Relaxed structures: Fe

Films of Fe with (001) faces were cut to different thicknesses. Each has the bulk's composition, and bare surfaces. The in-plane lattice was held at the bulk's, and all atoms relaxed.

The (001) surface of Fe (Im-3m), 17.0 Å film, spin-polarized, relaxed in PBE (GPAW):
12
Lattice="2.8426 0 0 0 2.8426 0 0 0 28.5635" pbc="T T F"
Fe 1.421 1.421 6.439
Fe 0 0 7.837
Fe 1.421 1.421 9.302
Fe 0 0 10.733
Fe 1.421 1.421 12.151
Fe 0 0 13.574
Fe 1.421 1.421 14.989
Fe 0 0 16.412
Fe 1.421 1.421 17.831
Fe 0 0 19.261
Fe 1.421 1.421 20.727
Fe 0 0 22.124
